CsRbH2 (P4/mmm)

The starting structure is that of CsH (Pm-3m), with half of the Cs replaced by Rb in one ordered arrangement.

How was it computed?
We optimised the atoms and lattice with plane-wave PBEsol in Quantum ESPRESSO, keeping the symmetry. We then ran the hybrid HSE06 (PySCF) on the result. For comparison we relaxed it with the machine-learned potential PET-OMat-S and r2SCAN (GPAW).

Computing times, on virtual CPUs of a shared server
Method | k-points | One run
PBEsol (Quantum ESPRESSO) | 7×7×4 | 45 s on 1 CPU
r2SCAN (GPAW) | 7×7×4 | not given
HSE06 (PySCF) | 4×4×2 | not given
PET-OMat-S | n/a | under 1 s on 1 CPU
One run is the wall time to compute the 4-atom cell from scratch, at fixed geometry with those k-points, plus any analysis of its bands, orbitals and charges, which differs between methods.

Where are the atoms?
The crystal is tetragonal (P4/mmm). Its primitive cell in JSON:
{"lattice_angstrom": [[3.6225, 0.0, 0.0], [0.0, 3.6225, 0.0], [0.0, 0.0, 7.2595]], "species": ["H", "H", "Rb", "Cs"], "fractional": [[0.5, 0.5, 0.2411], [0.5, 0.5, 0.7589], [0.0, 0.0, 0.0], [0.0, 0.0, 0.5]]}

What is known of its stability?
At 0 K, PBEsol finds no imaginary vibration at the zone centre, though PBE in the program VASP finds a vibration that is very soft or unstable.

What does the calculation predict?
Band gap (eV): PBEsol gives 2.37, HSE06 gives 3.63, r2SCAN gives 3.01
Formation energy (eV/atom): PBEsol gives −0.174, PET-OMat-S gives −0.113, r2SCAN gives −0.229
Volume per atom (Å³): PBEsol gives 23.82, PET-OMat-S gives 26.35, r2SCAN gives 25.38
Mean static permittivity: PBEsol gives 12.9
Bulk modulus (GPa): PBEsol gives 15, PET-OMat-S gives 12, r2SCAN gives 15
Harmonic-mean electron mass (m_e): PBEsol gives 0.382, r2SCAN gives 0.414

In PBEsol the gap is indirect; the valence edge is mainly H s. Local-orbital vdW-DF-C09 in the program SIESTA disagrees on the formation energy, giving −0.408 eV/atom.